Relaxed structures: Sr2ZrSnO6

In Sr2ZrSnO6, one Sr atom in 6 was replaced by Ba, Pb or Bi. All runs used one cell of 30 atoms, in which the atoms and the lattice relaxed.

Ba substituting for Sr in Sr2ZrSnO6 (I4/m), 1 in 6, relaxed in PBEsol (VASP):
{"group": "I-4", "cell": {"a": 5.749, "c": 24.82}, "sites": [["Ba", "2a", 0, 0, 0], ["O", "4f", 0, 0.5, 0.0002], ["O", "4f", 0, 0.5, 0.1668], ["O", "4f", 0, 0.5, 0.6674], ["O", "8g", 0.1954, 0.8024, 0.7498], ["O", "8g", 0.1997, 0.7981, 0.4172], ["O", "8g", 0.2041, 0.7943, 0.0868], ["Sn", "2d", 0, 0.5, 0.75], ["Sn", "4f", 0, 0.5, 0.084], ["Sr", "2b", 0, 0, 0.5], ["Sr", "4e", 0, 0, 0.168], ["Sr", "4e", 0, 0, 0.3339], ["Zr", "2c", 0, 0.5, 0.25], ["Zr", "4f", 0, 0.5, 0.5843]]}

Pb substituting for Sr in Sr2ZrSnO6 (I4/m), 1 in 6, relaxed in PBEsol (VASP):
{"group": "I-4", "cell": {"a": 5.724, "c": 24.795}, "sites": [["O", "4e", 0, 0, 0.0831], ["O", "4e", 0, 0, 0.2504], ["O", "4e", 0, 0, 0.4165], ["O", "8g", 0.1938, 0.3041, 0.6663], ["O", "8g", 0.1948, 0.303, 0], ["O", "8g", 0.1961, 0.3016, 0.3346], ["Pb", "2c", 0, 0.5, 0.25], ["Sn", "2a", 0, 0, 0], ["Sn", "4e", 0, 0, 0.3335], ["Sr", "2d", 0, 0.5, 0.75], ["Sr", "4f", 0, 0.5, 0.0829], ["Sr", "4f", 0, 0.5, 0.5833], ["Zr", "2b", 0, 0, 0.5], ["Zr", "4e", 0, 0, 0.1666]]}

Bi substituting for Sr in Sr2ZrSnO6 (I4/m), 1 in 6, relaxed in PBEsol (VASP):
{"group": "I-4", "cell": {"a": 5.71, "c": 24.883}, "sites": [["Bi", "2c", 0, 0.5, 0.25], ["O", "4e", 0, 0, 0.0831], ["O", "4e", 0, 0, 0.2505], ["O", "4e", 0, 0, 0.4166], ["O", "8g", 0.1884, 0.3088, 0.3345], ["O", "8g", 0.1886, 0.3099, 0.6651], ["O", "8g", 0.1951, 0.3026, 0], ["Sn", "2a", 0, 0, 0], ["Sn", "4e", 0, 0, 0.3336], ["Sr", "2d", 0, 0.5, 0.75], ["Sr", "4f", 0, 0.5, 0.0824], ["Sr", "4f", 0, 0.5, 0.5825], ["Zr", "2b", 0, 0, 0.5], ["Zr", "4e", 0, 0, 0.1666]]}
